Relaxed structures: Bi2RuFeO6

Biaxial strain was applied to Bi2RuFeO6 in the (0001) plane. Positive strain is tensile. The atoms and the rest of the lattice relaxed, so that the only stress is the imposed one.

Bi2RuFeO6 (R3), +0.5% biaxial strain in the (0001) plane, spin-polarized, relaxed in PBEsol (VASP):
{"group": "R3", "cell": {"a": 5.646, "c": 13.171}, "sites": [["Bi", "3a", 0, 0, 0.0129], ["Bi", "3a", 0, 0, 0.5104], ["Fe", "3a", 0, 0, 0.2755], ["O", "9b", 0.0168, 0.5894, 0.5421], ["O", "9b", 0.0224, 0.4253, 0.0463], ["Ru", "3a", 0, 0, 0.7822]]}

Bi2RuFeO6 (R3), +1% biaxial strain in the (0001) plane, other dimensions held, spin-polarized, relaxed in PBEsol (VASP):
{"group": "R3", "cell": {"a": 5.674, "c": 13.29}, "sites": [["Bi", "3a", 0, 0, 0.0111], ["Bi", "3a", 0, 0, 0.5078], ["Fe", "3a", 0, 0, 0.275], ["O", "9b", 0.0174, 0.5892, 0.5427], ["O", "9b", 0.0211, 0.425, 0.0469], ["Ru", "3a", 0, 0, 0.7833]]}
